Ag5Pd3 (P2/m)

Ag5Pd3 was built from Ag5Cu3 (P2/m) by replacing Cu by Pd.

The geometry is from r2SCAN (500 eV cutoff) under symmetry constraints. Values from the hybrid HSE03, PBEsol and the machine-learned potential MACE-MPA-0 follow a separate relaxation.

Computing times, on virtual CPUs of a shared AMD EPYC server
Method | k-points | One run
r2SCAN | 6×13×6 | 2.1 min on 1 CPU
PBEsol | 6×13×6 | 72 s on 1 CPU
r2SCAN+rVV10 | 6×13×6 | 73 s on 1 CPU
HSE03 | 5×11×5 | 42 s on 8 CPUs
MACE-MPA-0 | n/a | under 1 s on 1 CPU
One run is the wall time to compute the 8-atom cell from scratch, at fixed geometry with those k-points, plus any analysis of its bands, orbitals and charges, which differs between methods.

HSE03 tends to make a metal's bands too wide and its moments too large, so a GGA is often nearer to measurement. HSE03 is the screened hybrid HSE with about the range that was first printed for it, which is shorter than HSE06's. The density of states is a broadened average over interpolated bands, and can be 20% or more from the value at the Fermi level itself.

Monoclinic, P2/m (No. 10), with a = 6.966 Å, b = 2.855 Å, c = 6.969 Å, β = 110.0°
Pd 1a (0, 0, 0), 2n (0.126, 1/2, 0.369)
Ag 1g (1/2, 0, 1/2), 2m (0.241, 0, 0.740), 2n (0.371, 1/2, 0.120)

Property | r2SCAN | HSE03 | PBEsol | MACE-MPA-0
Formation energy (eV/atom) | −0.070 | n/a | −0.046 | −0.049
Volume per atom (Å³) | 16.28 | 16.56 | 15.76 | 16.90
Bulk modulus (GPa) | 129 | n/a | 147 | 106
Density of states at E_F (states/eV per atom) | 0.34 | 0.27 | 0.39 | n/a
Shear modulus (GPa) | 40 | n/a | 47 | 37
Debye temperature from elasticity (K) | 253 | n/a | 272 | 245
Highest phonon at Γ (cm⁻¹) | n/a | n/a | 201 | 168

It has no band gap in r2SCAN. It has none in HSE03 either.

At 0 K, PBEsol finds no imaginary vibration at the zone centre.